Relaxed structures: PtCu6

Films of PtCu6 with (100) faces were cut to different thicknesses. Each has the bulk's composition, and bare surfaces. Indices refer to the conventional cell of the ordered crystal (C2/m). On the cubic axes of the simpler crystal in which Cu and Pt aren't told apart, (100) is of the type {221}. The in-plane lattice was held at the bulk's, and all atoms relaxed.

The (100) surface of PtCu6 (C2/m), 4.3 Å film, relaxed in PBE (VASP):
7
Lattice="2.7026 0 0 0 7.5881 0 0 0 16.7263" pbc="T T F"
Cu 0 4.857 6.626
Cu 1.351 6.863 7.19
Cu 0 1.345 7.684
Pt 1.351 3.499 8.363
Cu 0 5.653 9.042
Cu 1.351 0.136 9.536
Cu 0 2.141 10.1

The (100) surface of PtCu6 (C2/m), 8.6 Å film, relaxed in PBE (VASP):
14
Lattice="2.7026 0 0 0 7.5881 0 0 0 21.0311" pbc="T T F"
Cu 0 4.889 6.619
Cu 1.351 6.896 7.2
Cu 0 1.325 7.773
Pt 1.351 3.47 8.302
Cu 0 5.669 9.016
Cu 1.351 0.158 9.609
Cu 0 2.264 10.225
Cu 1.351 4.44 10.806
Cu 0 6.545 11.422
Cu 1.351 1.035 12.015
Pt 0 3.233 12.729
Cu 1.351 5.379 13.258
Cu 0 7.396 13.831
Cu 1.351 1.815 14.413

The (100) surface of PtCu6 (C2/m), 12.9 Å film, relaxed in PBE (VASP):
21
Lattice="2.7026 0 0 0 7.5881 0 0 0 25.3359" pbc="T T F"
Cu 0 4.87 6.602
Cu 1.351 6.881 7.175
Cu 0 1.313 7.768
Pt 1.351 3.463 8.296
Cu 0 5.668 8.998
Cu 1.351 0.151 9.602
Cu 0 2.243 10.216
Cu 1.351 4.458 10.79
Cu 0 6.555 11.428
Cu 1.351 1.018 12.057
Pt 0 3.205 12.668
Cu 1.351 5.391 13.279
Cu 0 7.442 13.908
Cu 1.351 1.951 14.546
Cu 0 4.166 15.12
Cu 1.351 6.259 15.734
Cu 0 0.742 16.338
Pt 1.351 2.946 17.04
Cu 0 5.096 17.568
Cu 1.351 7.116 18.16
Cu 0 1.539 18.734
